Relaxed structures: CdZn2S3

One point defect at a time was put into CdZn2S3: Zn vacancy (site 2 of 2); Cd vacancy (site 1 of 2); Cd vacancy (site 2 of 2). The perfect cell has 24 atoms. Its lattice was held, and the atoms relaxed.

A neutral Zn vacancy (site 2 of 2) in CdZn2S3 (R3), 24-atom cell, spin-polarized, relaxed in PBE (VASP):
23
Lattice="-6.8575 0 0 3.4287 5.9388 0 -3.4287 1.9796 -12.9977" pbc="T T T"
S -6.857 3.959 -12.353
S -3.429 1.98 -12.183
S -3.429 5.939 -12.248
Zn -3.429 1.98 -9.797
Cd -6.857 3.959 -9.809
Cd -3.429 5.939 -9.715
S -5.571 1.997 -8.855
S -2.343 3.826 -8.855
S -5.801 6.055 -8.855
Zn -5.7 2.021 -6.461
Zn -2.257 3.926 -6.461
Zn 1.1 5.931 -6.461
S 0 3.959 -5.809
S -3.429 5.939 -5.823
S -3.429 1.98 -5.715
Cd -3.429 5.939 -3.224
Cd -3.429 1.98 -3.103
S -5.855 2.17 -2.361
S -2.051 3.986 -2.361
S 1.048 5.722 -2.361
Zn 1.111 1.982 -0.051
Zn -2.267 3.986 -0.051
Zn 1.157 5.909 -0.051

A neutral Cd vacancy (site 1 of 2) in CdZn2S3 (R3), 24-atom cell, spin-polarized, relaxed in PBE (VASP):
23
Lattice="-6.8575 0 0 3.4287 5.9388 0 -3.4287 1.9796 -12.9977" pbc="T T T"
S -6.857 3.959 -12.396
S -3.429 5.939 -12.283
S -3.429 1.98 -12.154
Zn -3.429 1.98 -9.753
Cd -6.857 3.959 -9.843
Cd -3.429 5.939 -9.724
S -5.588 2.006 -8.831
S -2.327 3.836 -8.831
S -5.801 6.036 -8.831
Zn -5.719 1.975 -6.421
Zn -2.287 3.966 -6.421
Zn 1.149 5.937 -6.421
S -3.429 5.939 -5.819
S -3.429 1.98 -5.727
S 0 3.959 -5.638
Zn 0 3.959 -3.187
Cd -3.429 1.98 -3.137
S -5.878 1.964 -2.408
S -2.217 4.109 -2.408
S 1.238 5.805 -2.408
Zn 1.091 1.969 -0.082
Zn -2.269 4.009 -0.082
Zn 1.178 5.899 -0.082

A neutral Cd vacancy (site 2 of 2) in CdZn2S3 (R3), 24-atom cell, spin-polarized, relaxed in PBE (VASP):
23
Lattice="-6.8575 0 0 3.4287 5.9388 0 -3.4287 1.9796 -12.9977" pbc="T T T"
Zn -2.343 4.004 -12.922
Zn -5.647 5.966 -12.922
Zn -2.296 7.846 -12.922
S -6.857 3.959 -12.338
S -3.429 1.98 -12.155
S -3.429 5.939 -12.161
Cd -6.857 3.959 -9.76
Zn -3.429 1.98 -9.715
S -5.632 1.899 -8.909
S -2.397 3.928 -8.909
S -5.686 6.051 -8.909
Zn -5.696 1.99 -6.582
Zn -2.286 3.938 -6.582
Zn -5.733 5.95 -6.582
S -3.429 1.98 -5.778
S -3.429 5.939 -5.847
S 0 3.959 -5.711
Zn 0 3.959 -3.298
Cd -3.429 5.939 -3.305
Cd -3.429 1.98 -3.212
S -5.805 2.094 -2.334
S -2.142 3.98 -2.334
S 1.089 5.803 -2.334
